Relaxed structures: Al2Te3

Films of Al2Te3 with (010) faces were cut to different thicknesses. Each has the bulk's composition, and bare surfaces. The in-plane lattice was held at the bulk's, and all atoms relaxed.

Al2Te3 (Cc), relaxed in HSE06:
{"group": "Cc", "cell": {"a": 7.305, "b": 12.855, "c": 7.265, "beta": 108.51}, "sites": [["Al", "4a", 0.0001, 0.0858, 0.0003], ["Al", "4a", 0.0312, 0.2499, 0.503], ["Te", "4a", 0.1332, 0.414, 0.3626], ["Te", "4a", 0.1442, 0.2567, 0.8893], ["Te", "4a", 0.1612, 0.0776, 0.3846]]}

The (010) surface of Al2Te3 (Cc), 6.3 Å film, relaxed in HSE06:
10
Lattice="7.2609 -0.0008 0 -2.3286 6.9361 0 0 0 17.376" pbc="T T F"
Te 0.164 2.488 6.475
Te 2.531 5.834 6.485
Al 6.957 0.111 7.191
Te 3.737 2.425 8.452
Al -0.978 3.222 8.68
Al 1.488 6.689 8.696
Te -1.057 5.894 8.924
Al 2.162 3.58 10.185
Te 0.064 2.366 10.891
Te 2.63 5.956 10.901

The (010) surface of Al2Te3 (Cc), 6.3 Å film, relaxed in PBEsol:
10
Lattice="7.2023 -0.0023 0 -2.3113 6.8344 0 0 0 17.376" pbc="T T F"
Te 0.218 2.468 6.508
Te 2.517 5.691 6.489
Al 6.867 0.122 7.313
Te 3.686 2.411 8.297
Al -0.981 3.177 8.696
Al 1.465 6.593 8.68
Te -1.071 5.829 9.079
Al 2.111 3.541 10.063
Te 0.071 2.275 10.887
Te 2.663 5.884 10.868

The (010) surface of Al2Te3 (Cc), 6.3 Å film, relaxed in r2SCAN:
10
Lattice="7.2844 0.0056 0 -2.3301 6.9398 0 0 0 17.376" pbc="T T F"
Te 0.159 2.493 6.465
Te 2.542 5.847 6.469
Al 6.982 0.112 7.157
Te 3.754 2.432 8.48
Al -0.974 3.219 8.684
Al 1.504 6.691 8.692
Te -1.054 5.899 8.896
Al 2.175 3.579 10.219
Te 0.065 2.374 10.907
Te 2.636 5.966 10.911

The (010) surface of Al2Te3 (Cc), 12.7 Å film, relaxed in HSE06:
20
Lattice="7.2609 -0.0008 0 -2.3286 6.9361 0 0 0 23.7023" pbc="T T F"
Te 2.44 5.886 6.296
Te 0.181 2.467 6.572
Al 6.86 0.069 7.119
Te 3.648 2.448 8.53
Al 1.46 6.674 8.56
Al 6.168 3.242 8.669
Te -1.092 5.9 8.82
Al 2.538 3.482 10.723
Te 2.642 6.03 10.743
Te 0.114 2.364 10.868
Te 3.744 2.364 12.834
Al -1.093 3.482 12.98
Te -0.989 6.031 12.959
Te 2.538 5.9 14.882
Al 2.538 3.243 15.033
Al -2.17 6.675 15.142
Te 0.018 2.449 15.172
Al 3.23 0.07 16.583
Te 3.812 2.466 17.131
Te -1.191 5.887 17.406

The (010) surface of Al2Te3 (Cc), 12.7 Å film, relaxed in PBEsol:
20
Lattice="7.2023 -0.0023 0 -2.3113 6.8344 0 0 0 23.7023" pbc="T T F"
Te 2.391 5.741 6.328
Te 0.233 2.414 6.671
Al 6.748 0.042 7.27
Te 3.592 2.455 8.47
Al 1.421 6.589 8.573
Al 6.123 3.179 8.749
Te -1.104 5.828 8.999
Al 2.535 3.452 10.703
Te 2.663 6.013 10.756
Te 0.146 2.277 10.928
Te 3.747 2.275 12.775
Te -0.938 6.014 12.947
Al -1.066 3.453 12.999
Te 2.497 5.827 14.703
Al 2.522 3.18 14.953
Al -2.18 6.59 15.129
Te -0.009 2.457 15.232
Al 3.146 0.043 16.432
Te 3.835 2.412 17.032
Te -1.21 5.742 17.375

The (010) surface of Al2Te3 (Cc), 12.7 Å film, relaxed in r2SCAN:
20
Lattice="7.2844 0.0056 0 -2.3301 6.9398 0 0 0 23.7023" pbc="T T F"
Te 2.459 5.887 6.298
Te 0.171 2.478 6.543
Al 6.891 0.079 7.084
Te 3.664 2.456 8.53
Al 1.48 6.682 8.566
Al 6.192 3.253 8.654
Te -1.088 5.91 8.794
Al 2.547 3.481 10.73
Te 2.641 6.032 10.763
Te 0.116 2.359 10.857
Te 3.758 2.362 12.846
Te -1.001 6.029 12.94
Al -1.095 3.478 12.972
Te 2.554 5.913 14.908
Al 2.549 3.25 15.048
Al -2.163 6.679 15.136
Te 0.022 2.453 15.172
Al 3.249 0.076 16.618
Te 3.813 2.481 17.16
Te -1.183 5.885 17.405

The (010) surface of Al2Te3 (Cc), 19.0 Å film, relaxed in HSE06:
30
Lattice="7.2609 -0.0008 0 -2.3286 6.9361 0 0 0 30.0287" pbc="T T F"
Te 2.422 5.882 6.252
Te 0.16 2.465 6.512
Al 6.844 0.068 7.066
Te 3.628 2.445 8.482
Al 1.445 6.673 8.516
Al 6.148 3.24 8.61
Te -1.11 5.898 8.769
Al 2.52 3.481 10.676
Te 2.625 6.028 10.7
Te 0.095 2.362 10.808
Te 3.714 2.358 12.789
Al -1.13 3.471 12.908
Te -0.984 6.015 12.914
Te 2.479 5.938 14.929
Al 2.554 3.256 15.005
Al -2.24 6.725 15.023
Te 0.013 2.47 15.1
Al 3.665 0.003 17.12
Te 3.811 2.546 17.115
Te -1.08 5.826 17.24
Te 2.561 5.83 19.221
Te 0.159 2.561 19.329
Al 0.054 0.013 19.353
Te 3.684 2.429 21.26
Al 1.354 6.709 21.419
Al -1.022 3.205 21.512
Te -1.167 5.914 21.547
Al 2.049 3.537 22.963
Te 2.626 5.933 23.517
Te -0.045 2.414 23.776

The (010) surface of Al2Te3 (Cc), 19.0 Å film, relaxed in PBEsol:
30
Lattice="7.2023 -0.0023 0 -2.3113 6.8344 0 0 0 30.0287" pbc="T T F"
Te 2.371 5.731 6.348
Te 0.207 2.416 6.653
Al 6.736 0.042 7.253
Te 3.567 2.443 8.489
Al 1.407 6.578 8.597
Al 6.098 3.174 8.735
Te -1.128 5.822 8.988
Al 2.509 3.441 10.723
Te 2.638 5.998 10.782
Te 0.117 2.258 10.909
Te 3.699 2.264 12.809
Te -0.941 5.978 12.91
Al -1.111 3.43 12.967
Te 2.436 5.897 14.828
Al 2.537 3.226 14.997
Al -2.22 6.645 15.032
Te -0.009 2.481 15.201
Al 3.645 0.011 17.062
Te 3.816 2.559 17.119
Te -1.058 5.682 17.219
Te 2.563 5.674 19.119
Te 0.193 2.582 19.246
Al 0.063 0.025 19.305
Te 3.629 2.403 21.04
Al 1.342 6.592 21.293
Al -1.039 3.162 21.432
Te -1.19 5.861 21.54
Al 1.98 3.46 22.776
Te 2.652 5.832 23.375
Te -0.075 2.314 23.681

The (010) surface of Al2Te3 (Cc), 19.0 Å film, relaxed in r2SCAN:
30
Lattice="7.2844 0.0056 0 -2.3301 6.9398 0 0 0 30.0287" pbc="T T F"
Te 2.442 5.882 6.248
Te 0.151 2.474 6.481
Al 6.875 0.076 7.029
Te 3.644 2.453 8.475
Al 1.464 6.68 8.516
Al 6.172 3.251 8.593
Te -1.105 5.907 8.74
Al 2.53 3.48 10.677
Te 2.626 6.03 10.713
Te 0.097 2.359 10.795
Te 3.731 2.358 12.794
Al -1.131 3.472 12.899
Te -0.991 6.02 12.9
Te 2.493 5.95 14.93
Al 2.566 3.264 15.011
Al -2.242 6.731 15.018
Te 0.016 2.477 15.099
Al 3.676 0.005 17.13
Te 3.816 2.553 17.129
Te -1.076 5.825 17.235
Te 2.574 5.832 19.234
Te 0.149 2.558 19.316
Al 0.053 0.008 19.352
Te 3.702 2.44 21.289
Al 1.365 6.718 21.436
Al -1.013 3.207 21.513
Te -1.163 5.92 21.553
Al 2.067 3.543 23
Te 2.628 5.947 23.548
Te -0.036 2.41 23.781
